CrCo2 (Pnma)

CrCo2 was built from CrRh2 (Pnma) by replacing Rh by Co.

Our DFT code relaxed the cell in PBEsol, with our DFT code's soft PAW datasets, plane waves to 420 eV, Gaussian smearing of 0.1 eV. A copy was also relaxed with the hybrid HSE06 (our DFT code), the machine-learned potential MACE-MPA-0 and r2SCAN (our DFT code).

Computing times, on virtual CPUs of a shared AMD EPYC server
Method | k-points | One run
PBEsol (our DFT code) | 7×8×4 | 57 s on 1 CPU
r2SCAN (our DFT code) | 7×8×4 | 61 s on 1 CPU
TM (VASP) | 7×8×4 | not given
HSE06 (our DFT code) | 7×8×4 | 81 s on 6 CPUs
MACE-MPA-0 | n/a | under 1 s on 1 CPU
One run is the wall time to compute the 12-atom cell from scratch, at fixed geometry with those k-points, plus any analysis of its bands, orbitals and charges, which differs between methods.

The properties listed below are for a state with no moment on Co or Cr. HSE06 tends to make a metal's bands too wide and its moments too large, so a GGA is often nearer to measurement. The density of states is a broadened average over interpolated bands, and can be 20% or more from the value at the Fermi level itself.

Property | Method and value
Formation energy (eV/atom) | PBEsol gives −0.029, HSE06 gives 1.015, MACE-MPA-0 gives 0.047, r2SCAN gives 0.289
Volume per atom (Å³) | PBEsol gives 10.22, HSE06 gives 10.09, MACE-MPA-0 gives 10.66, r2SCAN gives 10.30
Bulk modulus (GPa) | PBEsol gives 294, MACE-MPA-0 gives 240, r2SCAN gives 292
Density of states within 0.4 eV of E_F (states/eV per atom) | PBEsol gives 1.07, HSE06 gives 0.50, r2SCAN gives 0.99
Shear modulus (GPa) | PBEsol gives 159, MACE-MPA-0 gives 110, r2SCAN gives 153
Debye temperature from elasticity (K) | PBEsol gives 635, MACE-MPA-0 gives 533, r2SCAN gives 625

It has no band gap in PBEsol, and the states at the Fermi level are mainly Co d and Cr d. It has none in HSE06 either.

At 0 K, PBEsol finds no imaginary vibration at the zone centre.

{"space_group": "Pnma (No. 62)", "abc_angstrom": [4.248, 3.903, 7.398], "angles": [90, 90, 90], "sites": [["Cr", "4c", 0.1678, 0.25, 0.8431], ["Co", "4c", 0.1647, 0.25, 0.1702], ["Co", "4c", 0.1655, 0.25, 0.5041]]}